Relaxed structures: WMoSi2

In WMoSi2, one Mo atom in 8 was replaced by Mn, Hf or Ta. All runs used one cell of 32 atoms, in which the atoms and the lattice relaxed.

WMoSi2 (P4mm), relaxed in r2SCAN+rVV10:
{"group": "P4mm", "cell": {"a": 3.166, "c": 5.538}, "sites": [["Mo", "1b", 0.5, 0.5, 0.7015], ["Si", "1a", 0, 0, 0.4765], ["Si", "1b", 0.5, 0.5, 0.2268], ["W", "1a", 0, 0, 0.9997]]}

Mn substituting for Mo in WMoSi2 (P4mm), 1 in 8, relaxed in r2SCAN:
{"group": "I4mm", "cell": {"a": 8.937, "c": 11.051}, "sites": [["Mn", "2a", 0, 0, 0.84], ["Mo", "2a", 0, 0, 0.3515], ["Mo", "4b", 0, 0.5, 0.3501], ["Mo", "8c", 0.2489, 0.2489, 0.8512], ["Si", "2a", 0, 0, 0.114], ["Si", "2a", 0, 0, 0.6145], ["Si", "4b", 0, 0.5, 0.1138], ["Si", "8c", 0.2496, 0.2496, 0.1139], ["Si", "8d", 0, 0.2444, 0.74], ["Si", "8d", 0, 0.2502, 0.2383], ["W", "8d", 0, 0.2474, 0.9987], ["W", "8d", 0, 0.25, 0.5004]]}

Mn substituting for Mo in WMoSi2 (P4mm), 1 in 8, relaxed in PBEsol:
{"group": "I4mm", "cell": {"a": 8.892, "c": 11.071}, "sites": [["Mn", "2a", 0, 0, 0.8402], ["Mo", "2a", 0, 0, 0.3512], ["Mo", "4b", 0, 0.5, 0.3498], ["Mo", "8c", 0.249, 0.249, 0.8511], ["Si", "2a", 0, 0, 0.1143], ["Si", "2a", 0, 0, 0.6143], ["Si", "4b", 0, 0.5, 0.1135], ["Si", "8c", 0.2496, 0.2496, 0.1138], ["Si", "8d", 0, 0.2447, 0.7404], ["Si", "8d", 0, 0.2503, 0.2387], ["W", "8d", 0, 0.2472, 0.9985], ["W", "8d", 0, 0.25, 0.5002]]}

Mn substituting for Mo in WMoSi2 (P4mm), 1 in 8, relaxed in r2SCAN+rVV10:
{"group": "I4mm", "cell": {"a": 8.919, "c": 11.035}, "sites": [["Mn", "2a", 0, 0, 0.8403], ["Mo", "2a", 0, 0, 0.3516], ["Mo", "4b", 0, 0.5, 0.3502], ["Mo", "8c", 0.2489, 0.2489, 0.8513], ["Si", "2a", 0, 0, 0.1141], ["Si", "2a", 0, 0, 0.6146], ["Si", "4b", 0, 0.5, 0.1138], ["Si", "8c", 0.2496, 0.2496, 0.1139], ["Si", "8d", 0, 0.2444, 0.7399], ["Si", "8d", 0, 0.2502, 0.2383], ["W", "8d", 0, 0.2473, 0.9986], ["W", "8d", 0, 0.25, 0.5003]]}

Hf substituting for Mo in WMoSi2 (P4mm), 1 in 8, relaxed in r2SCAN:
{"group": "I4mm", "cell": {"a": 9.03, "c": 11.093}, "sites": [["Hf", "2a", 0, 0, 0.8595], ["Mo", "2a", 0, 0, 0.3501], ["Mo", "4b", 0, 0.5, 0.3516], ["Mo", "8c", 0.2498, 0.2498, 0.3509], ["Si", "2a", 0, 0, 0.1127], ["Si", "2a", 0, 0, 0.612], ["Si", "4b", 0, 0.5, 0.1132], ["Si", "8c", 0.2493, 0.2493, 0.613], ["Si", "8d", 0, 0.2497, 0.2378], ["Si", "8d", 0, 0.2542, 0.7364], ["W", "8d", 0, 0.2494, 0.4986], ["W", "8d", 0, 0.2546, 0.0018]]}

Hf substituting for Mo in WMoSi2 (P4mm), 1 in 8, relaxed in PBEsol:
{"group": "I4mm", "cell": {"a": 8.991, "c": 11.091}, "sites": [["Hf", "2a", 0, 0, 0.8593], ["Mo", "2a", 0, 0, 0.3503], ["Mo", "4b", 0, 0.5, 0.3516], ["Mo", "8c", 0.2496, 0.2496, 0.351], ["Si", "2a", 0, 0, 0.1124], ["Si", "2a", 0, 0, 0.6121], ["Si", "4b", 0, 0.5, 0.113], ["Si", "8c", 0.2493, 0.2493, 0.6128], ["Si", "8d", 0, 0.2498, 0.2382], ["Si", "8d", 0, 0.2538, 0.737], ["W", "8d", 0, 0.2495, 0.4984], ["W", "8d", 0, 0.2546, 0.0013]]}

Hf substituting for Mo in WMoSi2 (P4mm), 1 in 8, relaxed in r2SCAN+rVV10:
{"group": "I4mm", "cell": {"a": 9.01, "c": 11.079}, "sites": [["Hf", "2a", 0, 0, 0.8595], ["Mo", "2a", 0, 0, 0.3502], ["Mo", "4b", 0, 0.5, 0.3517], ["Mo", "8c", 0.2498, 0.2498, 0.351], ["Si", "2a", 0, 0, 0.1128], ["Si", "2a", 0, 0, 0.6122], ["Si", "4b", 0, 0.5, 0.1132], ["Si", "8c", 0.2493, 0.2493, 0.6131], ["Si", "8d", 0, 0.2497, 0.2378], ["Si", "8d", 0, 0.254, 0.7364], ["W", "8d", 0, 0.2494, 0.4985], ["W", "8d", 0, 0.2546, 0.0016]]}

Ta substituting for Mo in WMoSi2 (P4mm), 1 in 8, relaxed in r2SCAN:
{"group": "I4mm", "cell": {"a": 8.995, "c": 11.104}, "sites": [["Mo", "2a", 0, 0, 0.35], ["Mo", "4b", 0, 0.5, 0.3511], ["Mo", "8c", 0.2497, 0.2497, 0.3506], ["Si", "2a", 0, 0, 0.1127], ["Si", "2a", 0, 0, 0.6132], ["Si", "4b", 0, 0.5, 0.1132], ["Si", "8c", 0.2497, 0.2497, 0.6131], ["Si", "8d", 0, 0.2497, 0.238], ["Si", "8d", 0, 0.2519, 0.7374], ["Ta", "2a", 0, 0, 0.8564], ["W", "8d", 0, 0.2496, 0.4994], ["W", "8d", 0, 0.2522, 0.0006]]}

Ta substituting for Mo in WMoSi2 (P4mm), 1 in 8, relaxed in PBEsol:
{"group": "I4mm", "cell": {"a": 8.957, "c": 11.104}, "sites": [["Mo", "2a", 0, 0, 0.3501], ["Mo", "4b", 0, 0.5, 0.3512], ["Mo", "8c", 0.2497, 0.2497, 0.3507], ["Si", "2a", 0, 0, 0.1125], ["Si", "2a", 0, 0, 0.6131], ["Si", "4b", 0, 0.5, 0.1131], ["Si", "8c", 0.2497, 0.2497, 0.6129], ["Si", "8d", 0, 0.2498, 0.2384], ["Si", "8d", 0, 0.2519, 0.7379], ["Ta", "2a", 0, 0, 0.8563], ["W", "8d", 0, 0.2496, 0.4991], ["W", "8d", 0, 0.2523, 0.0003]]}

Ta substituting for Mo in WMoSi2 (P4mm), 1 in 8, relaxed in r2SCAN+rVV10:
{"group": "I4mm", "cell": {"a": 8.976, "c": 11.09}, "sites": [["Mo", "2a", 0, 0, 0.3501], ["Mo", "4b", 0, 0.5, 0.3512], ["Mo", "8c", 0.2497, 0.2497, 0.3507], ["Si", "2a", 0, 0, 0.1128], ["Si", "2a", 0, 0, 0.6134], ["Si", "4b", 0, 0.5, 0.1133], ["Si", "8c", 0.2497, 0.2497, 0.6132], ["Si", "8d", 0, 0.2497, 0.238], ["Si", "8d", 0, 0.2519, 0.7374], ["Ta", "2a", 0, 0, 0.8564], ["W", "8d", 0, 0.2496, 0.4993], ["W", "8d", 0, 0.2522, 0.0005]]}
